Relaxed structures: ScZrSnC

Films of ScZrSnC with (11-20) faces were cut to different thicknesses. Each has the bulk's composition, and bare surfaces. The in-plane lattice was held at the bulk's, and all atoms relaxed.

The (11-20) surface of ScZrSnC (P63mc), 5.0 Å film, relaxed in r2SCAN:
24
Lattice="14.7108 0 0 0 5.8441 0 0 0 16.3365" pbc="T T F"
Sn 4.917 0.638 6.627
Zr 9.771 1.124 6.632
Sc 14.698 1.178 6.582
C 1.269 2.931 6.636
C 8.624 2.913 6.636
Zr 2.416 4.72 6.632
Sc 7.343 4.666 6.582
Sn 12.273 5.206 6.627
C 1.191 0.054 8.168
Sc 7.271 1.901 8.168
Zr 2.474 1.966 8.168
Sn 12.255 2.048 8.168
Sn 4.9 3.796 8.168
Zr 9.829 3.878 8.168
Sc 14.626 3.943 8.168
C 8.546 5.79 8.168
Sn 4.917 0.638 9.71
Zr 9.771 1.124 9.704
C 1.269 2.931 9.7
C 8.624 2.913 9.7
Zr 2.416 4.72 9.704
Sn 12.273 5.206 9.71
Sc 14.698 1.178 9.755
Sc 7.343 4.666 9.755

The (11-20) surface of ScZrSnC (P63mc), 5.0 Å film, relaxed in PBEsol:
24
Lattice="14.6393 0 0 0 5.7789 0 0 0 16.3365" pbc="T T F"
Sn 4.89 0.663 6.642
Sc -0.001 1.136 6.597
Zr 9.714 1.1 6.621
C 1.257 2.898 6.65
C 8.576 2.881 6.65
Sc 7.319 4.643 6.597
Zr 2.395 4.679 6.621
Sn 12.209 5.116 6.642
C 1.199 0.026 8.168
Zr 2.466 1.938 8.168
Sc 7.245 1.897 8.168
Sn 12.183 2.011 8.168
Sn 4.864 3.768 8.168
Zr 9.785 3.841 8.168
Sc 14.564 3.882 8.168
C 8.518 5.753 8.168
Sn 4.89 0.663 9.694
Sc -0.001 1.136 9.74
Zr 9.714 1.1 9.715
C 1.257 2.898 9.687
C 8.576 2.881 9.687
Sc 7.319 4.643 9.74
Zr 2.395 4.679 9.715
Sn 12.209 5.116 9.694

The (11-20) surface of ScZrSnC (P63mc), 6.7 Å film, relaxed in r2SCAN:
32
Lattice="14.7108 0 0 0 5.8441 0 0 0 18.0047" pbc="T T F"
Sc 0.021 1.134 6.536
Sc 7.377 4.71 6.536
Zr 9.748 1.153 6.568
Zr 2.392 4.691 6.568
C 1.233 2.918 6.728
C 8.588 2.926 6.728
Sn 4.899 0.628 6.795
Sn 12.254 5.216 6.795
Sn 12.251 2.158 7.866
Sn 4.895 3.686 7.866
C 8.592 0.022 8.035
C 1.237 5.822 8.035
Zr 2.486 1.93 8.169
Sc 7.297 1.928 8.213
Zr 9.842 3.914 8.169
Sc 14.652 3.917 8.213
Zr 9.842 0.992 9.835
Sc 14.652 0.994 9.791
Sc 7.297 4.85 9.791
Zr 2.486 4.852 9.835
C 1.237 2.9 9.97
C 8.592 2.944 9.97
Sn 4.895 0.764 10.138
Sn 12.251 5.08 10.138
Sn 12.254 2.294 11.21
Sn 4.899 3.551 11.21
C 8.588 0.004 11.276
C 1.233 5.84 11.276
Zr 2.392 1.769 11.437
Zr 9.748 4.075 11.437
Sc 7.377 1.788 11.468
Sc 0.021 4.056 11.468

The (11-20) surface of ScZrSnC (P63mc), 6.7 Å film, relaxed in PBEsol:
32
Lattice="14.6393 0 0 0 5.7789 0 0 0 18.0047" pbc="T T F"
Sc 0.018 1.105 6.571
Zr 9.708 1.128 6.593
Zr 2.389 4.65 6.593
Sc 7.338 4.674 6.571
C 1.228 2.886 6.725
C 8.548 2.893 6.725
Sn 4.878 0.655 6.843
Sn 12.198 5.124 6.843
Sn 12.188 2.121 7.921
Sn 4.869 3.658 7.921
C 8.546 0.024 8.057
C 1.226 5.755 8.057
Zr 2.463 1.909 8.182
Sc 7.272 1.918 8.22
Zr 9.782 3.87 8.182
Sc 14.592 3.861 8.22
Zr 9.782 0.98 9.822
Sc 14.592 0.972 9.785
Zr 2.463 4.799 9.822
Sc 7.272 4.807 9.785
C 1.226 2.865 9.948
C 8.546 2.914 9.948
Sn 4.869 0.769 10.084
Sn 12.188 5.01 10.084
Sn 12.198 2.234 11.161
Sn 4.878 3.544 11.161
C 8.548 0.003 11.279
C 1.228 5.776 11.279
Zr 2.389 1.761 11.412
Sc 7.338 1.784 11.434
Sc 0.018 3.995 11.434
Zr 9.708 4.018 11.412
